Relaxed structures: In2GaPAs2

In In2GaPAs2, every P atom was replaced by N or Sb. Each began in the structure of In2GaPAs2, and the atoms and the lattice relaxed within its symmetry.

In2GaNAs2 (Imm2), relaxed in PBE:
{"group": "Imm2", "cell": {"a": 3.915, "b": 12.221, "c": 5.61}, "sites": [["As", "4d", 0, 0.1573, 0.977], ["Ga", "2a", 0, 0, 0.6963], ["In", "4d", 0, 0.3572, 0.7871], ["N", "2b", 0, 0.5, 0.0253]]}

In2GaSbAs2 (Imm2), relaxed in PBE:
{"group": "Imm2", "cell": {"a": 4.382, "b": 13.074, "c": 6.211}, "sites": [["As", "4d", 0, 0.1608, 0.0108], ["Ga", "2a", 0, 0, 0.2281], ["In", "4d", 0, 0.3279, 0.2615], ["Sb", "2b", 0, 0.5, 0.9772]]}
